Relaxed structures: VNbO4

Films of VNbO4 with (100) faces were cut to different thicknesses. Each has the bulk's composition, and bare surfaces. Indices refer to the conventional cell of the ordered crystal (Imm2). The in-plane lattice was held at the bulk's, and all atoms relaxed.

The (100) surface of VNbO4 (Imm2), 3.9 Å film, spin-polarized, relaxed in PBEsol (Quantum ESPRESSO):
12
Lattice="6.146 0 0 0 8.684 0 0 0 14.972" pbc="T T F"
O 1.537 4.876 6.322
O 4.61 8.146 6.289
O 3.104 2.163 6.564
O 6.115 2.163 6.564
V 4.61 1.24 6.906
Nb 1.537 3.122 6.95
Nb 4.61 7.464 8.022
V 1.537 5.582 8.066
O 0.031 6.505 8.408
O 3.042 6.505 8.408
O 4.61 0.534 8.65
O 1.537 3.804 8.683

The (100) surface of VNbO4 (Imm2), 5.9 Å film, spin-polarized, relaxed in PBEsol (Quantum ESPRESSO):
18
Lattice="6.146 0 0 0 8.684 0 0 0 16.944" pbc="T T F"
O 3.113 2.232 5.873
O 6.106 2.232 5.873
V 4.61 1.482 6.606
O 4.61 8.372 6.628
Nb 1.537 2.781 6.706
O 1.537 4.601 7.058
O 4.61 1.283 8.472
O 1.537 2.09 8.472
V 1.537 5.772 8.472
O 0.003 6.743 8.472
O 3.07 6.743 8.472
Nb 4.61 7.781 8.472
O 1.537 4.601 9.886
Nb 1.537 2.781 10.238
V 4.61 1.482 10.338
O 4.61 8.372 10.316
O 3.113 2.232 11.071
O 6.106 2.232 11.071

The (100) surface of VNbO4 (Imm2), 7.9 Å film, spin-polarized, relaxed in PBEsol (Quantum ESPRESSO):
24
Lattice="6.146 0 0 0 8.684 0 0 0 18.916" pbc="T T F"
O 3.096 2.229 6.314
O 6.123 2.229 6.314
O 1.537 4.919 6.418
O 4.61 8.169 6.422
V 4.61 1.3 6.699
Nb 1.537 3.149 6.761
Nb 4.61 7.479 8.186
O 3.077 6.441 8.299
O 6.142 6.441 8.299
V 1.537 5.454 8.409
O 4.61 0.803 8.506
O 1.537 3.49 8.628
O 4.61 7.832 10.288
O 1.537 5.145 10.41
V 4.61 1.112 10.507
O 0.004 2.099 10.617
O 3.069 2.099 10.617
Nb 1.537 3.137 10.73
V 1.537 5.642 12.217
Nb 4.61 7.491 12.155
O 4.61 0.577 12.498
O 1.537 3.827 12.494
O 0.023 6.571 12.602
O 3.05 6.571 12.602
